Relaxed structures: BaTiO3

In BaTiO3, one Ti atom in 6 was replaced by V or Fe. All runs used one cell of 30 atoms, in which the atoms and the lattice relaxed.

V substituting for Ti in BaTiO3 (Amm2), 1 in 6, spin-polarized, relaxed in PBE (VASP):
30
Lattice="-4.1807 4.0444 -3.9926 4.1807 -4.0444 -3.9926 -4.0924 -8.1108 0" pbc="T T T"
O -2.075 -8.038 -5.989
Ti -6.073 -6.167 -5.989
Ti -1.924 -6.155 -5.989
O -4.234 -6.051 -5.989
O -0.091 -6.057 -5.989
O -2.084 -3.978 -5.989
Ti -1.926 -2.093 -5.989
O -0.081 -1.99 -5.989
O -2.115 0.053 -5.989
Ba -4.058 -8.126 -3.991
Ba 0.098 -8.111 -3.985
O -2.105 -6.027 -3.981
O 2.067 -6.038 -3.989
Ba -8.238 -4.081 -3.994
Ba -4.082 -4.067 -4
Ba 0.085 -4.056 -4.003
O -6.285 -1.982 -4.004
O -2.114 -1.994 -3.996
O 2.023 -1.998 -3.989
Ba -4.095 -0.011 -3.982
O -2.158 2.046 -3.997
O -2.076 -8.001 -1.996
V -6.069 -6.134 -1.996
Ti -1.87 -6.13 -1.996
O -0.056 -6.051 -1.996
O -4.335 -6.024 -1.996
O -2.101 -3.98 -1.996
Ti -1.944 -2.084 -1.996
O -0.109 -1.994 -1.996
O -2.137 0.08 -1.996

Fe substituting for Ti in BaTiO3 (Amm2), 1 in 6, spin-polarized, relaxed in PBE (VASP):
30
Lattice="-4.2267 4.0112 -3.9793 4.2267 -4.0112 -3.9793 -4.1718 -8.0791 0" pbc="T T T"
O -2.042 -8.247 -5.969
Ti -6.117 -6.074 -5.969
O -4.288 -6.103 -5.969
O -0.121 -5.988 -5.969
Ti -1.96 -5.918 -5.969
O -2.183 -4.069 -5.969
O -0.286 -1.997 -5.969
Ti -2.068 -1.921 -5.969
O -2.206 0.01 -5.969
Ba -4.115 -8.09 -3.974
Ba 0.049 -8.06 -4.014
O -2.132 -6.072 -4.001
O 2.005 -5.985 -4.001
Ba -8.341 -4.078 -3.984
Ba 0.076 -3.969 -4.006
O -6.358 -2.061 -3.957
O -2.222 -1.974 -3.958
Ba -4.151 0.043 -3.952
O -2.14 2.018 -4.015
Ba -4.177 -4.048 -3.945
O 2.086 -1.994 -3.944
O -2.07 -8.06 -1.99
Fe -6.076 -6.062 -1.99
O -4.134 -6.061 -1.99
Ti -1.996 -6.13 -1.99
O -0.142 -6.019 -1.99
O -2.122 -3.967 -1.99
Ti -1.99 -2.111 -1.99
O -0.163 -1.98 -1.99
O -2.1 0.195 -1.99
